Relaxed structures: Hf5Al2C3

Hydrostatic pressure was applied to Hf5Al2C3. The atoms and the lattice relaxed at each pressure.

Hf5Al2C3 (R-3m), at 4 GPa, relaxed in PBE (VASP):
{"group": "R-3m", "cell": {"a": 3.258, "c": 50.627}, "sites": [["Al", "6c", 0, 0, 0.4035], ["C", "3a", 0, 0, 0], ["C", "6c", 0, 0, 0.1394], ["Hf", "3b", 0, 0, 0.5], ["Hf", "6c", 0, 0, 0.2172], ["Hf", "6c", 0, 0, 0.3087]]}

Hf5Al2C3 (R-3m), at 8 GPa, relaxed in PBE (VASP):
{"group": "R-3m", "cell": {"a": 3.234, "c": 50.192}, "sites": [["Al", "6c", 0, 0, 0.4035], ["C", "3a", 0, 0, 0], ["C", "6c", 0, 0, 0.1393], ["Hf", "3b", 0, 0, 0.5], ["Hf", "6c", 0, 0, 0.2175], ["Hf", "6c", 0, 0, 0.3085]]}

Hf5Al2C3 (R-3m), at 12 GPa, relaxed in PBE (VASP):
{"group": "R-3m", "cell": {"a": 3.213, "c": 49.803}, "sites": [["Al", "6c", 0, 0, 0.4034], ["C", "3a", 0, 0, 0], ["C", "6c", 0, 0, 0.1392], ["Hf", "3b", 0, 0, 0.5], ["Hf", "6c", 0, 0, 0.2178], ["Hf", "6c", 0, 0, 0.3083]]}
